Hexagonal Ni3CuIn2 from first principles

The starting structure is that of Ni2In (P6_3/mmc), with 1/4 of the Ni replaced by Cu in one ordered arrangement.

We optimised the atoms and lattice with plane-wave PBEsol in VASP, keeping the symmetry. For comparison we relaxed it with the machine-learned potential PET-OMat-S.

Computing times, on virtual CPUs of a shared server
Method | k-points | One run
PBEsol (VASP) | 10×10×7 | 97 s on 1 CPU
r2SCAN (VASP) | 10×10×7 | 5.8 min on 2 CPUs
PET-OMat-S | n/a | under 1 s on 1 CPU
One run is the wall time to compute the 6-atom cell from scratch, at fixed geometry with those k-points, plus any analysis of its bands, orbitals and charges, which differs between methods.

A machine-learned potential finds that this structure, once disturbed, distorts and gains at least 41 meV per atom. The density of states is a broadened average over interpolated bands, and can be 20% or more from the value at the Fermi level itself. The properties listed below are for a state with no moment on Ni.

The crystal is hexagonal (P-6m2). Its primitive cell in extended XYZ format, in Å:
6
Lattice="4.2689 0 0 -2.1344 3.697 0 0 0 5.2177" pbc="T T T"
Ni 0 0 1.296
Ni 0 0 3.921
Ni 0 2.465 0
Cu 2.134 1.232 2.609
In 2.134 1.232 0
In 0 2.465 2.609

Property | PBEsol | PET-OMat-S
Formation energy (eV/atom) | −0.025 | 0.009
Volume per atom (Å³) | 13.72 | 14.32
Density of states at E_F (states/eV per atom) | 0.52 | n/a

It has no band gap in PBEsol, and the states at the Fermi level are mainly Ni d.

At 0 K, PET-OMat-S finds it unstable against strain.